Crystal record: PdCuTi4 (P4/mmm)

PdCuTi4 was built from PtCuAl4 (P4/mmm; itself made from Al2Cu by substitution) by replacing Pt by Ag, then replacing Ag by Pd, then replacing Al by Ti.

PBE: plane-wave DFT (GPAW), gave the structure
MACE-MPA-0: machine-learned potential, relaxed for itself

Computing times, on virtual CPUs of a shared server
Method | k-points | One run
PBE (GPAW) | 9×9×7 | 2.4 min on 8 CPUs
MACE-MPA-0 | n/a | under 1 s on 1 CPU
One run is the wall time to compute the 6-atom cell from scratch, at fixed geometry with those k-points, plus any analysis of its bands, orbitals and charges, which differs between methods.

A machine-learned potential finds that this structure, once disturbed, distorts and gains at least 361 meV per atom. The density of states is a broadened average over interpolated bands, and can be 20% or more from the value at the Fermi level itself. The spins were started parallel, and another order may lie lower.

Property | PBE | MACE-MPA-0
Formation energy (eV/atom) | n/a | 0.231
Spin moment per atom (μB) | 0.28 | n/a
Volume per atom (Å³) | 18.39 | 18.50
Bulk modulus (GPa) | n/a | 89
Density of states at E_F (states/eV per atom) | 1.61 | n/a

It has no band gap in PBE, and the states at the Fermi level are mainly Ti d.

At 0 K, MACE-MPA-0 finds it unstable, with imaginary vibration in a supercell of 48 atoms (down to 159i cm⁻¹).

The crystal is tetragonal (P4/mmm). Its primitive cell in extended XYZ format, in Å:
6
Lattice="4.3966 0 0 0 4.3966 0 0 0 5.7068" pbc="T T T"
Ti 2.198 0 1.378
Ti 0 2.198 1.378
Ti 2.198 0 4.329
Ti 0 2.198 4.329
Cu 0 0 0
Pd 0 0 2.853